Crystal record: AuSn3Sb (P21/c)

The starting structure is a calculated one from the Alexandria database (agm005745644).

The geometry is from PBEsol (our DFT code, 420 eV cutoff) under symmetry constraints. Single-point runs followed with the hybrid HSE06 (our DFT code) and the hybrid HISS (our DFT code).

Computing times, on virtual CPUs of a shared AMD EPYC server
Method | k-points | One run
PBEsol (our DFT code) | 4×8×3 | 1.7 min on 2 CPUs
r2SCAN (VASP) | 4×8×3 | not given
MS-B86bl (VASP) | 4×8×3 | not given
HSE06 (our DFT code) | 4×8×3 | 1.9 min on 16 CPUs
HISS (our DFT code) | 4×8×3 | 2 min on 16 CPUs
One run is the wall time to compute the 20-atom cell from scratch, at fixed geometry with those k-points, plus any analysis of its bands, orbitals and charges, which differs between methods.

HSE06 tends to make a metal's bands too wide and its moments too large, so a GGA is often nearer to measurement. HISS tends to make a metal's bands too wide and its moments too large, so a GGA is often nearer to measurement. HISS is a doubly range-separated hybrid on PBE, with exact exchange only at middle range. The density of states is a broadened average over interpolated bands, and can be 20% or more from the value at the Fermi level itself.

data_AuSn3Sb
_symmetry_space_group_name_H-M 'P21/c'
_symmetry_Int_Tables_number 14
_cell_length_a 10.038
_cell_length_b 4.47
_cell_length_c 12.204
_cell_angle_alpha 90
_cell_angle_beta 102.97
_cell_angle_gamma 90
loop_
_atom_site_label
_atom_site_fract_x
_atom_site_fract_y
_atom_site_fract_z
Sn1 0.0384 0.286 0.1035
Sn2 0.7868 0.3494 0.1872
Sn3 0.5516 0.0742 0.3305
Sb1 0.3488 0.3514 0.4558
Au1 0.1913 0.7931 0.0819

At 0 K, PBEsol finds no imaginary vibration at the zone centre.

Property | Method and value
Formation energy (eV/atom) | PBEsol gives −0.032
Volume per atom (Å³) | PBEsol gives 26.68
Bulk modulus (GPa) | PBEsol gives 54
Density of states within 0.4 eV of E_F (states/eV per atom) | PBEsol gives 0.44, HSE06 gives 0.37, HISS gives 0.35
Shear modulus (GPa) | PBEsol gives 14
Debye temperature from elasticity (K) | PBEsol gives 145
Highest phonon at Γ (cm⁻¹) | PBEsol gives 157

It has no band gap in PBEsol. It has none in HSE06 or HISS either. The machine-learned potential SevenNet-0 has no result, as it relaxes the parent to another structure.